Relaxed structures: NpI3

Sheets with different numbers of (010) layers were taken from layered NpI3, stacked as in the bulk. Each sheet stands free in vacuum, and its atoms and in-plane lattice relaxed.

A sheet of NpI3 (Cmcm), 3 layers, spin-polarized, relaxed in rVV10:
24
Lattice="4.3255 0 0 0 10.0132 0 0 0 31.9485" pbc="T T F"
I 0 7.51 6.487
I 2.163 0.675 7.486
I 2.163 4.332 7.486
Np 2.163 7.51 8.785
Np 0 2.503 9.14
I 0 5.673 10.433
I 0 9.347 10.433
I 2.163 2.503 11.434
I 2.163 7.51 13.516
I 0 0.663 14.501
I 0 4.343 14.501
Np 0 7.51 15.811
Np 2.163 2.503 16.137
I 2.163 5.67 17.447
I 2.163 9.35 17.447
I 0 2.503 18.432
I 0 7.51 20.514
I 2.163 0.666 21.516
I 2.163 4.341 21.516
Np 2.163 7.51 22.808
Np 0 2.503 23.164
I 0 5.681 24.462
I 0 9.339 24.462
I 2.163 2.503 25.462

A sheet of NpI3 (Cmcm), 3 layers, spin-polarized, relaxed in r2SCAN+D3(BJ):
24
Lattice="4.3131 0 0 0 9.9534 0 0 0 31.9485" pbc="T T F"
I 0 7.465 6.45
I 2.157 0.674 7.447
I 2.157 4.302 7.447
Np 2.157 7.465 8.725
Np 0 2.488 9.079
I 0 5.645 10.35
I 0 9.285 10.35
I 2.157 2.488 11.347
I 2.157 7.465 13.542
I 0 0.666 14.523
I 0 4.311 14.523
Np 0 7.465 15.811
Np 2.157 2.488 16.137
I 2.157 5.643 17.425
I 2.157 9.287 17.425
I 0 2.488 18.406
I 0 7.465 20.602
I 2.157 0.668 21.599
I 2.157 4.309 21.599
Np 2.157 7.465 22.87
Np 0 2.488 23.224
I 0 5.651 24.501
I 0 9.279 24.501
I 2.157 2.488 25.499
